Relaxed structures: Nb3Mo

One point defect at a time was put into Nb3Mo: Nb vacancy (next to 8 Nb); Nb vacancy (next to 4 Mo and 4 Nb); Mo vacancy. The perfect cell has 32 atoms. Its lattice was held, and the atoms relaxed.

Nb3Mo (P4/mmm), relaxed in r2SCAN+rVV10:
{"group": "P4/mmm", "cell": {"a": 4.59, "c": 3.257}, "sites": [["Mo", "1c", 0.5, 0.5, 0], ["Nb", "1a", 0, 0, 0], ["Nb", "2e", 0, 0.5, 0.5]]}

A neutral Nb vacancy (next to 8 Nb) in Nb3Mo (P4/mmm), 32-atom cell, relaxed in r2SCAN:
{"group": "I4/mmm", "cell": {"a": 9.208, "c": 13.054}, "sites": [["Mo", "8f", 0.25, 0.25, 0.25], ["Mo", "8h", 0.2487, 0.2487, 0.5], ["Nb", "2b", 0, 0, 0.5], ["Nb", "4c", 0, 0.5, 0], ["Nb", "4d", 0, 0.5, 0.25], ["Nb", "4e", 0, 0, 0.2526], ["Nb", "16n", 0, 0.2427, 0.1205], ["Nb", "16n", 0, 0.2532, 0.3727]]}

A neutral Nb vacancy (next to 8 Nb) in Nb3Mo (P4/mmm), 32-atom cell, relaxed in PBEsol:
{"group": "I4/mmm", "cell": {"a": 9.126, "c": 12.948}, "sites": [["Mo", "8f", 0.25, 0.25, 0.25], ["Mo", "8h", 0.2486, 0.2486, 0.5], ["Nb", "2b", 0, 0, 0.5], ["Nb", "4c", 0, 0.5, 0], ["Nb", "4d", 0, 0.5, 0.25], ["Nb", "4e", 0, 0, 0.2521], ["Nb", "16n", 0, 0.2431, 0.1208], ["Nb", "16n", 0, 0.2529, 0.373]]}

A neutral Nb vacancy (next to 8 Nb) in Nb3Mo (P4/mmm), 32-atom cell, relaxed in r2SCAN+rVV10:
{"group": "I4/mmm", "cell": {"a": 9.18, "c": 13.027}, "sites": [["Mo", "8f", 0.25, 0.25, 0.25], ["Mo", "8h", 0.2486, 0.2486, 0.5], ["Nb", "2b", 0, 0, 0.5], ["Nb", "4c", 0, 0.5, 0], ["Nb", "4d", 0, 0.5, 0.25], ["Nb", "4e", 0, 0, 0.2525], ["Nb", "16n", 0, 0.2425, 0.1203], ["Nb", "16n", 0, 0.2532, 0.3727]]}

A neutral Nb vacancy (next to 4 Mo and 4 Nb) in Nb3Mo (P4/mmm), 32-atom cell, relaxed in r2SCAN:
{"group": "Immm", "cell": {"a": 9.208, "b": 9.208, "c": 13.054}, "sites": [["Mo", "8l", 0, 0.2483, 0.1227], ["Mo", "8l", 0, 0.2549, 0.3741], ["Nb", "2b", 0, 0.5, 0.5], ["Nb", "2c", 0, 0, 0.5], ["Nb", "2d", 0, 0.5, 0], ["Nb", "4i", 0, 0, 0.2525], ["Nb", "4j", 0, 0.5, 0.2528], ["Nb", "8k", 0.25, 0.25, 0.25], ["Nb", "8m", 0.2353, 0, 0.1195], ["Nb", "8m", 0.2471, 0.5, 0.1277], ["Nb", "8n", 0.2496, 0.247, 0.5]]}

A neutral Nb vacancy (next to 4 Mo and 4 Nb) in Nb3Mo (P4/mmm), 32-atom cell, relaxed in PBEsol:
{"group": "Immm", "cell": {"a": 9.126, "b": 9.126, "c": 12.948}, "sites": [["Mo", "8l", 0, 0.2483, 0.1231], ["Mo", "8l", 0, 0.2544, 0.3742], ["Nb", "2b", 0, 0.5, 0.5], ["Nb", "2c", 0, 0, 0.5], ["Nb", "2d", 0, 0.5, 0], ["Nb", "4i", 0, 0, 0.2521], ["Nb", "4j", 0, 0.5, 0.2521], ["Nb", "8k", 0.25, 0.25, 0.25], ["Nb", "8m", 0.2372, 0, 0.1202], ["Nb", "8m", 0.2476, 0.5, 0.1272], ["Nb", "8n", 0.2496, 0.2477, 0.5]]}

A neutral Nb vacancy (next to 4 Mo and 4 Nb) in Nb3Mo (P4/mmm), 32-atom cell, relaxed in r2SCAN+rVV10:
{"group": "Immm", "cell": {"a": 9.18, "b": 9.18, "c": 13.027}, "sites": [["Mo", "8l", 0, 0.2451, 0.1259], ["Mo", "8l", 0, 0.252, 0.3774], ["Nb", "2a", 0, 0, 0], ["Nb", "2c", 0, 0, 0.5], ["Nb", "2d", 0, 0.5, 0], ["Nb", "4i", 0, 0, 0.2471], ["Nb", "4j", 0, 0.5, 0.2475], ["Nb", "8k", 0.25, 0.25, 0.25], ["Nb", "8m", 0.235, 0.5, 0.3806], ["Nb", "8m", 0.247, 0, 0.3723], ["Nb", "8n", 0.2496, 0.2529, 0]]}

A neutral Mo vacancy in Nb3Mo (P4/mmm), 32-atom cell, relaxed in r2SCAN:
{"group": "I4/mmm", "cell": {"a": 9.208, "c": 13.054}, "sites": [["Mo", "2a", 0, 0, 0], ["Mo", "4c", 0, 0.5, 0], ["Mo", "4d", 0, 0.5, 0.25], ["Mo", "4e", 0, 0, 0.2485], ["Nb", "8f", 0.25, 0.25, 0.25], ["Nb", "8h", 0.2472, 0.2472, 0], ["Nb", "16n", 0, 0.2445, 0.3768], ["Nb", "16n", 0, 0.2535, 0.1261]]}

A neutral Mo vacancy in Nb3Mo (P4/mmm), 32-atom cell, relaxed in PBEsol:
{"group": "I4/mmm", "cell": {"a": 9.126, "c": 12.948}, "sites": [["Mo", "2a", 0, 0, 0], ["Mo", "4c", 0, 0.5, 0], ["Mo", "4d", 0, 0.5, 0.25], ["Mo", "4e", 0, 0, 0.2481], ["Nb", "8f", 0.25, 0.25, 0.25], ["Nb", "8h", 0.2473, 0.2473, 0], ["Nb", "16n", 0, 0.2446, 0.3768], ["Nb", "16n", 0, 0.2533, 0.126]]}

A neutral Mo vacancy in Nb3Mo (P4/mmm), 32-atom cell, relaxed in r2SCAN+rVV10:
{"group": "I4/mmm", "cell": {"a": 9.18, "c": 13.027}, "sites": [["Mo", "2b", 0, 0, 0.5], ["Mo", "4c", 0, 0.5, 0], ["Mo", "4d", 0, 0.5, 0.25], ["Mo", "4e", 0, 0, 0.2515], ["Nb", "8f", 0.25, 0.25, 0.25], ["Nb", "8h", 0.2472, 0.2472, 0.5], ["Nb", "16n", 0, 0.244, 0.123], ["Nb", "16n", 0, 0.2536, 0.3739]]}
